Relaxed structures: Bi2Te2S

Shear strain was applied to Bi2Te2S between [1-100] and [0001]. The strain is the decrease of the right angle between them, in hundredths of a radian. Only the atoms relaxed in the strained cells.

Bi2Te2S (R-3m), relaxed in HSE06+D3 (VASP):
{"group": "R-3m", "cell": {"a": 4.239, "c": 30.312}, "sites": [["Bi", "6c", 0, 0, 0.3904], ["S", "3a", 0, 0, 0], ["Te", "6c", 0, 0, 0.2181]]}

Bi2Te2S (R-3m), relaxed in BEEF-vdW (VASP):
{"group": "R-3m", "cell": {"a": 4.331, "c": 31.559}, "sites": [["Bi", "6c", 0, 0, 0.3895], ["S", "3a", 0, 0, 0], ["Te", "6c", 0, 0, 0.2203]]}

Bi2Te2S (R-3m), relaxed in PBEsol+D3(BJ) (SIESTA):
{"group": "R-3m", "cell": {"a": 4.219, "c": 28.694}, "sites": [["Bi", "6c", 0, 0, 0.3922], ["S", "3a", 0, 0, 0], ["Te", "6c", 0, 0, 0.2117]]}

Bi2Te2S (R-3m), +2.25% shear strain between [1-100] and [0001], relaxed in HSE06+D3 (VASP):
{"group": "C2/m", "cell": {"a": 7.342, "b": 4.239, "c": 10.335, "beta": 102.41}, "sites": [["Bi", "4i", 0.114, 0.5, 0.8288], ["S", "2a", 0, 0, 0], ["Te", "4i", 0.2274, 0, 0.6543]]}

Bi2Te2S (R-3m), +2.25% shear strain between [1-100] and [0001], relaxed in rev-vdW-DF2 (VASP):
{"group": "C2/m", "cell": {"a": 7.409, "b": 4.277, "c": 10.237, "beta": 102.67}, "sites": [["Bi", "4i", 0.1125, 0.5, 0.8269], ["S", "2a", 0, 0, 0], ["Te", "4i", 0.224, 0, 0.647]]}

Bi2Te2S (R-3m), +2.25% shear strain between [1-100] and [0001], relaxed in r2SCAN+D3(BJ) (VASP):
{"group": "C2/m", "cell": {"a": 7.37, "b": 4.255, "c": 10.379, "beta": 102.4}, "sites": [["Bi", "4i", 0.1143, 0.5, 0.8294], ["S", "2a", 0, 0, 0], ["Te", "4i", 0.2274, 0, 0.6545]]}

Bi2Te2S (R-3m), +2.25% shear strain between [1-100] and [0001], relaxed in BEEF-vdW (VASP):
{"group": "C2/m", "cell": {"a": 7.502, "b": 4.331, "c": 10.744, "beta": 102.17}, "sites": [["Bi", "4i", 0.1152, 0.5, 0.8315], ["S", "2a", 0, 0, 0], ["Te", "4i", 0.2299, 0, 0.6606]]}

Bi2Te2S (R-3m), +2.25% shear strain between [1-100] and [0001], relaxed in PBEsol+D3(BJ) (SIESTA):
{"group": "C2/m", "cell": {"a": 7.308, "b": 4.219, "c": 9.817, "beta": 103.07}, "sites": [["Bi", "4i", 0.1103, 0.5, 0.8236], ["S", "2a", 0, 0, 0], ["Te", "4i", 0.2183, 0, 0.6356]]}

Bi2Te2S (R-3m), +4.5% shear strain between [1-100] and [0001], relaxed in HSE06+D3 (VASP):
{"group": "C2/m", "cell": {"a": 7.344, "b": 4.239, "c": 10.283, "beta": 101.18}, "sites": [["Bi", "4i", 0.1195, 0.5, 0.8292], ["S", "2a", 0, 0, 0], ["Te", "4i", 0.2378, 0, 0.6547]]}

Bi2Te2S (R-3m), +4.5% shear strain between [1-100] and [0001], relaxed in rev-vdW-DF2 (VASP):
{"group": "C2/m", "cell": {"a": 7.41, "b": 4.277, "c": 10.184, "beta": 101.44}, "sites": [["Bi", "4i", 0.1178, 0.5, 0.8275], ["S", "2a", 0, 0, 0], ["Te", "4i", 0.2339, 0, 0.6477]]}

Bi2Te2S (R-3m), +4.5% shear strain between [1-100] and [0001], relaxed in r2SCAN+D3(BJ) (VASP):
{"group": "C2/m", "cell": {"a": 7.371, "b": 4.255, "c": 10.327, "beta": 101.17}, "sites": [["Bi", "4i", 0.1191, 0.5, 0.8297], ["S", "2a", 0, 0, 0], ["Te", "4i", 0.2373, 0, 0.6548]]}

Bi2Te2S (R-3m), +4.5% shear strain between [1-100] and [0001], relaxed in BEEF-vdW (VASP):
{"group": "C2/m", "cell": {"a": 7.504, "b": 4.331, "c": 10.691, "beta": 100.94}, "sites": [["Bi", "4i", 0.1206, 0.5, 0.8318], ["S", "2a", 0, 0, 0], ["Te", "4i", 0.2405, 0, 0.661]]}

Bi2Te2S (R-3m), +4.5% shear strain between [1-100] and [0001], relaxed in PBEsol+D3(BJ) (SIESTA):
{"group": "C2/m", "cell": {"a": 7.309, "b": 4.219, "c": 9.765, "beta": 101.85}, "sites": [["Bi", "4i", 0.1142, 0.5, 0.8243], ["S", "2a", 0, 0, 0], ["Te", "4i", 0.2266, 0, 0.6366]]}

Bi2Te2S (R-3m), +6.75% shear strain between [1-100] and [0001], relaxed in HSE06+D3 (VASP):
{"group": "C2/m", "cell": {"a": 7.346, "b": 4.239, "c": 10.232, "beta": 99.95}, "sites": [["Bi", "4i", 0.1252, 0.5, 0.8296], ["S", "2a", 0, 0, 0], ["Te", "4i", 0.2487, 0, 0.6552]]}

Bi2Te2S (R-3m), +6.75% shear strain between [1-100] and [0001], relaxed in rev-vdW-DF2 (VASP):
{"group": "C2/m", "cell": {"a": 7.413, "b": 4.277, "c": 10.133, "beta": 100.21}, "sites": [["Bi", "4i", 0.1237, 0.5, 0.8281], ["S", "2a", 0, 0, 0], ["Te", "4i", 0.2449, 0, 0.6485]]}

Bi2Te2S (R-3m), +6.75% shear strain between [1-100] and [0001], relaxed in r2SCAN+D3(BJ) (VASP):
{"group": "C2/m", "cell": {"a": 7.374, "b": 4.255, "c": 10.276, "beta": 99.94}, "sites": [["Bi", "4i", 0.125, 0.5, 0.8301], ["S", "2a", 0, 0, 0], ["Te", "4i", 0.2483, 0, 0.6553]]}

Bi2Te2S (R-3m), +6.75% shear strain between [1-100] and [0001], relaxed in BEEF-vdW (VASP):
{"group": "C2/m", "cell": {"a": 7.506, "b": 4.331, "c": 10.639, "beta": 99.7}, "sites": [["Bi", "4i", 0.1263, 0.5, 0.8321], ["S", "2a", 0, 0, 0], ["Te", "4i", 0.2486, 0.5, 0.3387]]}

Bi2Te2S (R-3m), +6.75% shear strain between [1-100] and [0001], relaxed in PBEsol+D3(BJ) (SIESTA):
{"group": "C2/m", "cell": {"a": 7.312, "b": 4.219, "c": 9.715, "beta": 100.63}, "sites": [["Bi", "4i", 0.1201, 0.5, 0.8255], ["S", "2a", 0, 0, 0], ["Te", "4i", 0.2374, 0, 0.6382]]}
